Relaxed structures: Na2LiN3O6

One point defect at a time was put into Na2LiN3O6: N vacancy (2-fold site); O vacancy (site 1 of 2); Na vacancy. The perfect cell has 24 atoms. Its lattice was held, and the atoms relaxed.

Na2LiN3O6 (Cm), relaxed in PBEsol (VASP):
{"group": "Cm", "cell": {"a": 7.552, "b": 10.274, "c": 5.272, "beta": 134.27}, "sites": [["Li", "2a", 0.4152, 0, 0.4157], ["N", "2a", 0.383, 0.5, 0.883], ["N", "4b", 0.3698, 0.1555, 0.8698], ["Na", "4b", 0.4094, 0.3319, 0.4093], ["O", "2a", 0.0114, 0, 0.811], ["O", "2a", 0.0116, 0, 0.212], ["O", "4b", 0.4967, 0.1541, 0.7945], ["O", "4b", 0.4968, 0.1542, 0.1989]]}

A neutral N vacancy (2-fold site) in Na2LiN3O6 (Cm), 24-atom cell, spin-polarized, relaxed in PBEsol (VASP):
23
Lattice="-2.6359 -5.1371 -2.7035 -2.6359 5.1371 -2.7035 5.2718 0 -5.4069" pbc="T T T"
Li -0.078 -0.245 -8.375
O 1.54 -1.574 -8.129
O 1.684 1.676 -8.055
O 2.202 -5.028 -7.619
N -0.051 -3.534 -6.103
N 0.002 -0.021 -6.123
N -0.023 3.584 -6.106
Na 2.682 -1.824 -5.874
Na -2.817 -1.656 -5.887
Na -2.796 1.71 -5.878
O -4.686 0.015 -5.781
Na 2.911 1.527 -5.845
O -1.155 -3.596 -5.478
O -1.128 3.584 -5.485
O 0.967 -3.432 -5.358
O -1.052 0.016 -5.426
O 1.064 -0.011 -5.436
O 0.999 3.56 -5.356
N -2.661 -1.545 -3.409
Li 0.054 0.091 -3.366
N -2.567 1.583 -3.381
O -1.601 -1.536 -2.721
O -1.473 1.434 -2.742

A neutral O vacancy (site 1 of 2) in Na2LiN3O6 (Cm), 24-atom cell, spin-polarized, relaxed in PBEsol (VASP):
23
Lattice="-2.6359 -5.1371 -2.7035 -2.6359 5.1371 -2.7035 5.2718 0 -5.4069" pbc="T T T"
Li 0.414 -0.025 -8.469
O 1.696 1.591 -8.155
O 1.679 -1.635 -8.139
N -0.016 -0.01 -6.188
N -0.195 -3.474 -6.089
N 0.008 3.487 -6.125
Na -2.882 -1.784 -5.913
Na 2.668 -1.769 -5.896
Na 2.615 1.731 -5.879
Na -2.671 1.694 -5.789
O -1.282 -3.682 -5.453
O -1.101 -0.048 -5.55
O -1.085 3.582 -5.47
O 0.805 -3.255 -5.356
O 1.013 -0.037 -5.444
O 1.034 3.402 -5.402
O 4.131 0.04 -5.34
O -4.305 0.059 -5.114
N -2.54 -1.565 -3.447
Li 0.201 -0.21 -3.417
N -2.394 1.828 -3.145
O -1.468 -1.517 -2.784
N -0.024 0.014 -0.512

A neutral Na vacancy in Na2LiN3O6 (Cm), 24-atom cell, spin-polarized, relaxed in PBEsol (VASP):
23
Lattice="-2.6359 -5.1371 -2.7035 -2.6359 5.1371 -2.7035 5.2718 0 -5.4069" pbc="T T T"
O 1.531 -1.459 -8.471
Li 0.227 0.214 -8.348
O 1.647 1.702 -7.969
Na 2.681 -2.072 -6.411
N 0.073 -3.699 -6.111
N 0.196 0.015 -6.119
Na -2.714 1.449 -5.863
Na 2.735 1.7 -5.83
O 1.258 -0.4 -5.579
N -0.188 3.236 -5.633
O -0.979 -3.914 -5.459
O 4.08 -0.496 -5.46
O 1.128 -3.612 -5.402
O -0.644 0.499 -5.314
O -1.295 3.579 -5.24
O 0.9 3.479 -5.131
O -4.731 0.66 -5.012
N -2.679 -1.08 -3.675
Li -0.076 0.299 -3.364
N -2.57 1.616 -3.282
O -1.603 -1.486 -3.163
O -1.506 1.512 -2.622
N -0.108 -0.017 -0.448
